GdPr2Ni9 (R-3m)

The starting structure is that of PrNi3 (R-3m), with the Pr on one of its sites replaced by Gd.

VASP relaxed the atoms and the lattice in PBE+U, with PBE PAW potentials (Ni_pv, Pr_3, Gd), a 520 eV cutoff, Gaussian smearing of 0.1 eV, U = 6 eV on Gd f and 6×6×6 k-points along the computed cell's own vectors. The spins are collinear and spin–orbit coupling is left out, so no moment has an orbital part. An atom's moment is the part within a sphere round it, so the atoms' moments needn't add up to the cell's. In a test, a search of spin orders like the one below ended with antiparallel spins for three in four known antiferromagnets, and with parallel ones for seven in eight ferromagnets.

Computing times, on virtual CPUs of a shared Intel Xeon server
Method | k-points | Work | Runs | Total CPU time
PBE+U (VASP) | 6×6×6 | 1 cell of 12 atoms, relaxed | 7 | 24 h
A total includes any relaxation, mostly from another method's geometry, and further runs for band edges, spin states, other properties or references, whose cells and meshes can differ.

The 4f electrons of Pr are frozen in the core, as in Pr³⁺, so no computed moment includes theirs. By Hund's rules the free ion has 3.2 μB, from spin and orbit together, and a crystal's field can lower that. The PBE+U formation energy is against the pure elements, each relaxed by the same method, and has no fitted corrections. In a test on known compounds, such values lay typically 0.05 eV per atom from measured enthalpies, and over 0.18 in one case of ten. It doesn't show whether the crystal is stable against other compounds.

The crystal is trigonal, R-3m (No. 166, hexagonal axes), with a = 5.014 Å, c = 24.841 Å. These and the sites are of the conventional cell, and the computed one has 12 atoms.

Element | Site | Position | Spin moment in PBE+U, without the 4f electrons of Pr (μB)
Ni | 18h | 0.0010, 0.5005, 0.0797 | −0.13
Ni | 6c | 0, 0, 0.3328 | −0.22
Ni | 3b | 0, 0, 1/2 | −0.04
Pr | 6c | 0, 0, 0.1381 | 0.04
Gd | 3a | 0, 0, 0 | 6.93

Net spin moment of the 12-atom cell, without the 4f electrons of Pr: PBE+U gives 6.23 μB
Formation energy: PBE+U gives −0.305 eV/atom
Volume: PBE+U gives 15.02 Å³ per atom

In PBE+U the state given has antiparallel spins that don't cancel, and no gap or one of under 0.1 eV. Its spins started with sizes of 1.5 μB on Ni and 7 μB on Gd. The crystal was first relaxed from a start with the spin of Gd opposed to those of the 3d metals, and two other patterns of signs were then tried at that geometry. The first state is the one given. The nearest other had antiparallel spins that cancel, and lay 22 meV per atom of Gd above it. An order that wasn't tried may lie lower. The relaxation kept the symmetry of the atoms and their starting spins. Any distortions of under 0.02 Å were then averaged out.